Relaxed structures: Ti3Co3Ge2Si

A uniaxial stress strained Ti3Co3Ge2Si along [1-100]. Positive strain is tensile. The atoms and the rest of the lattice relaxed, so that the only stress is the imposed one.

Ti3Co3Ge2Si (P-6), relaxed in r2SCAN (VASP):
{"group": "P-6", "cell": {"a": 6.057, "c": 3.75}, "sites": [["Co", "3j", 0.2499, 0.0097, 0], ["Ge", "1b", 0, 0, 0.5], ["Ge", "1c", "1/3", "2/3", 0], ["Si", "1e", "2/3", "1/3", 0], ["Ti", "3k", 0.4408, 0.4344, 0.5]]}

Ti3Co3Ge2Si (P-6), +1.2% uniaxial strain along [1-100], relaxed in r2SCAN (VASP):
{"group": "Pm", "cell": {"a": 6.041, "b": 3.732, "c": 6.108, "beta": 119.64}, "sites": [["Co", "1a", 0.012, 0, 0.2511], ["Co", "1a", 0.2418, 0, 0.99], ["Co", "1a", 0.7512, 0, 0.7589], ["Ge", "1a", 0.6669, 0, 0.333], ["Ge", "1b", 0.0003, 0.5, 0.0004], ["Si", "1a", 0.3335, 0, 0.6665], ["Ti", "1b", 0.005, 0.5, 0.568], ["Ti", "1b", 0.4314, 0.5, 0.4392], ["Ti", "1b", 0.5579, 0.5, 0.9929]]}

Ti3Co3Ge2Si (P-6), +1.2% uniaxial strain along [1-100], relaxed in PBEsol (Quantum ESPRESSO):
{"group": "Pm", "cell": {"a": 6.014, "b": 3.709, "c": 6.08, "beta": 119.64}, "sites": [["Co", "1a", 0.0071, 0, 0.7592], ["Co", "1a", 0.2388, 0, 0.2502], ["Co", "1a", 0.7492, 0, 0.9906], ["Ge", "1a", 0.6661, 0, 0.3331], ["Ge", "1b", 0.0003, 0.5, 0.0004], ["Si", "1a", 0.333, 0, 0.6665], ["Ti", "1b", 0.0071, 0.5, 0.4376], ["Ti", "1b", 0.4341, 0.5, 0.9936], ["Ti", "1b", 0.5644, 0.5, 0.5689]]}

Ti3Co3Ge2Si (P-6), +2.4% uniaxial strain along [1-100], relaxed in r2SCAN (VASP):
{"group": "Pm", "cell": {"a": 6.027, "b": 3.717, "c": 6.159, "beta": 119.29}, "sites": [["Co", "1a", 0.0145, 0, 0.2525], ["Co", "1a", 0.2432, 0, 0.9897], ["Co", "1a", 0.7522, 0, 0.7579], ["Ge", "1a", 0.6673, 0, 0.3325], ["Ge", "1b", 0.0003, 0.5, 0.0008], ["Si", "1a", 0.3338, 0, 0.6664], ["Ti", "1b", 0.0036, 0.5, 0.5703], ["Ti", "1b", 0.4286, 0.5, 0.4377], ["Ti", "1b", 0.5565, 0.5, 0.9922]]}

Ti3Co3Ge2Si (P-6), +2.4% uniaxial strain along [1-100], relaxed in PBEsol (Quantum ESPRESSO):
{"group": "Pm", "cell": {"a": 6.001, "b": 3.691, "c": 6.131, "beta": 119.3}, "sites": [["Co", "1a", 0.0138, 0, 0.2515], ["Co", "1a", 0.243, 0, 0.9903], ["Co", "1a", 0.7531, 0, 0.7581], ["Ge", "1a", 0.6673, 0, 0.3328], ["Ge", "1b", 0, 0.5, 0.0007], ["Si", "1a", 0.3338, 0, 0.6663], ["Ti", "1b", 0.0033, 0.5, 0.5715], ["Ti", "1b", 0.4274, 0.5, 0.4357], ["Ti", "1b", 0.5582, 0.5, 0.993]]}

Ti3Co3Ge2Si (P-6), +3.6% uniaxial strain along [1-100], relaxed in r2SCAN (VASP):
{"group": "Pm", "cell": {"a": 6.014, "b": 3.7, "c": 6.211, "beta": 118.95}, "sites": [["Co", "1a", 0.0172, 0, 0.2541], ["Co", "1a", 0.2447, 0, 0.9893], ["Co", "1a", 0.7531, 0, 0.7567], ["Ge", "1a", 0.6677, 0, 0.332], ["Ge", "1b", 0.0003, 0.5, 0.0012], ["Si", "1a", 0.3342, 0, 0.6663], ["Ti", "1b", 0.0022, 0.5, 0.5728], ["Ti", "1b", 0.4256, 0.5, 0.4359], ["Ti", "1b", 0.555, 0.5, 0.9915]]}

Ti3Co3Ge2Si (P-6), +3.6% uniaxial strain along [1-100], relaxed in PBEsol (Quantum ESPRESSO):
{"group": "Pm", "cell": {"a": 5.99, "b": 3.673, "c": 6.183, "beta": 118.96}, "sites": [["Co", "1a", 0.0164, 0, 0.2531], ["Co", "1a", 0.2446, 0, 0.99], ["Co", "1a", 0.7539, 0, 0.7569], ["Ge", "1a", 0.6676, 0, 0.3322], ["Ge", "1b", 0.0001, 0.5, 0.0012], ["Si", "1a", 0.3342, 0, 0.6663], ["Ti", "1b", 0.0019, 0.5, 0.5739], ["Ti", "1b", 0.4244, 0.5, 0.4339], ["Ti", "1b", 0.5569, 0.5, 0.9924]]}

Ti3Co3Ge2Si (P-6), +3.6% uniaxial strain along [1-100], other dimensions held, relaxed in r2SCAN (VASP):
{"group": "Pm", "cell": {"a": 6.057, "b": 3.749, "c": 6.221, "beta": 119.13}, "sites": [["Co", "1a", 0.0048, 0, 0.7574], ["Co", "1a", 0.2373, 0, 0.2535], ["Co", "1a", 0.7454, 0, 0.9893], ["Ge", "1a", 0.6647, 0, 0.3323], ["Ge", "1b", 0.0008, 0.5, 0.001], ["Si", "1a", 0.3323, 0, 0.6663], ["Ti", "1b", 0.0099, 0.5, 0.438], ["Ti", "1b", 0.4374, 0.5, 0.9916], ["Ti", "1b", 0.5674, 0.5, 0.5706]]}

Ti3Co3Ge2Si (P-6), +3.6% uniaxial strain along [1-100], other dimensions held, relaxed in PBEsol (Quantum ESPRESSO):
{"group": "Pm", "cell": {"a": 6.029, "b": 3.726, "c": 6.193, "beta": 119.13}, "sites": [["Co", "1a", 0.0041, 0, 0.7578], ["Co", "1a", 0.2368, 0, 0.2523], ["Co", "1a", 0.7464, 0, 0.99], ["Ge", "1a", 0.6649, 0, 0.3325], ["Ge", "1b", 0.001, 0.5, 0.001], ["Si", "1a", 0.3322, 0, 0.6663], ["Ti", "1b", 0.0092, 0.5, 0.4363], ["Ti", "1b", 0.4367, 0.5, 0.9924], ["Ti", "1b", 0.5688, 0.5, 0.5716]]}
